Relaxed structures: TiCoSi

In TiCoSi, every Ti atom was replaced by V, Nb or Mo. Each began in the structure of TiCoSi, and the atoms and the lattice relaxed within its symmetry.

VCoSi (P-62m), spin-polarized, relaxed in r2SCAN (our DFT code):
{"group": "P-62m", "cell": {"a": 5.901, "c": 3.552}, "sites": [["Co", "3g", 0, 0.754, 0.5], ["Si", "1a", 0, 0, 0], ["Si", "2d", "1/3", "2/3", 0.5], ["V", "3f", 0, 0.4216, 0]]}

VCoSi (P-62m), spin-polarized, relaxed in AM05 (VASP):
{"group": "P-62m", "cell": {"a": 5.893, "c": 3.485}, "sites": [["Co", "3g", 0, 0.7518, 0.5], ["Si", "1a", 0, 0, 0], ["Si", "2d", "1/3", "2/3", 0.5], ["V", "3f", 0, 0.4196, 0]]}

NbCoSi (P-62m), relaxed in AM05 (VASP):
{"group": "P-62m", "cell": {"a": 6.124, "c": 3.614}, "sites": [["Co", "3g", 0, 0.7551, 0.5], ["Nb", "3f", 0, 0.4174, 0], ["Si", "1a", 0, 0, 0], ["Si", "2d", "1/3", "2/3", 0.5]]}

MoCoSi (P-62m), relaxed in r2SCAN (our DFT code):
{"group": "P-62m", "cell": {"a": 6.0, "c": 3.587}, "sites": [["Co", "3g", 0, 0.7511, 0.5], ["Mo", "3f", 0, 0.4153, 0], ["Si", "1a", 0, 0, 0], ["Si", "2d", "1/3", "2/3", 0.5]]}

MoCoSi (P-62m), relaxed in PBEsol (our DFT code):
{"group": "P-62m", "cell": {"a": 5.966, "c": 3.598}, "sites": [["Co", "3g", 0, 0.7514, 0.5], ["Mo", "3f", 0, 0.4164, 0], ["Si", "1a", 0, 0, 0], ["Si", "2d", "1/3", "2/3", 0.5]]}

MoCoSi (P-62m), relaxed in AM05 (VASP):
{"group": "P-62m", "cell": {"a": 5.962, "c": 3.588}, "sites": [["Co", "3g", 0, 0.7518, 0.5], ["Mo", "3f", 0, 0.4166, 0], ["Si", "1a", 0, 0, 0], ["Si", "2d", "1/3", "2/3", 0.5]]}

MoCoSi (P-62m), held on the lattice of TiCoSi, relaxed in r2SCAN (our DFT code):
{"group": "P-62m", "cell": {"a": 5.972, "c": 3.703}, "sites": [["Co", "3g", 0, 0.7513, 0.5], ["Mo", "3f", 0, 0.4175, 0], ["Si", "1a", 0, 0, 0], ["Si", "2d", "1/3", "2/3", 0.5]]}

MoCoSi (P-62m), held on the lattice of TiCoSi, relaxed in PBEsol (our DFT code):
{"group": "P-62m", "cell": {"a": 5.956, "c": 3.68}, "sites": [["Co", "3g", 0, 0.7518, 0.5], ["Mo", "3f", 0, 0.4181, 0], ["Si", "1a", 0, 0, 0], ["Si", "2d", "1/3", "2/3", 0.5]]}

MoCoSi (P-62m), held on the lattice of TiCoSi, relaxed in AM05 (VASP):
{"group": "P-62m", "cell": {"a": 5.951, "c": 3.677}, "sites": [["Co", "3g", 0, 0.7523, 0.5], ["Mo", "3f", 0, 0.4185, 0], ["Si", "1a", 0, 0, 0], ["Si", "2d", "1/3", "2/3", 0.5]]}
